Relaxed structures: MnCo3Al4

In MnCo3Al4, a fraction x of the Co atoms was replaced by Rh. Every composition used one cell of 16 atoms with 6 of these sites, and the atoms and the lattice relaxed.

MnRh3Al4 (P4/mmm), spin-polarized, relaxed in PBEsol (VASP):
{"group": "P4/mmm", "cell": {"a": 2.947, "c": 11.907}, "sites": [["Al", "2h", 0.5, 0.5, 0.1212], ["Al", "2h", 0.5, 0.5, 0.3736], ["Mn", "1a", 0, 0, 0], ["Rh", "1b", 0, 0, 0.5], ["Rh", "2g", 0, 0, 0.2492]]}
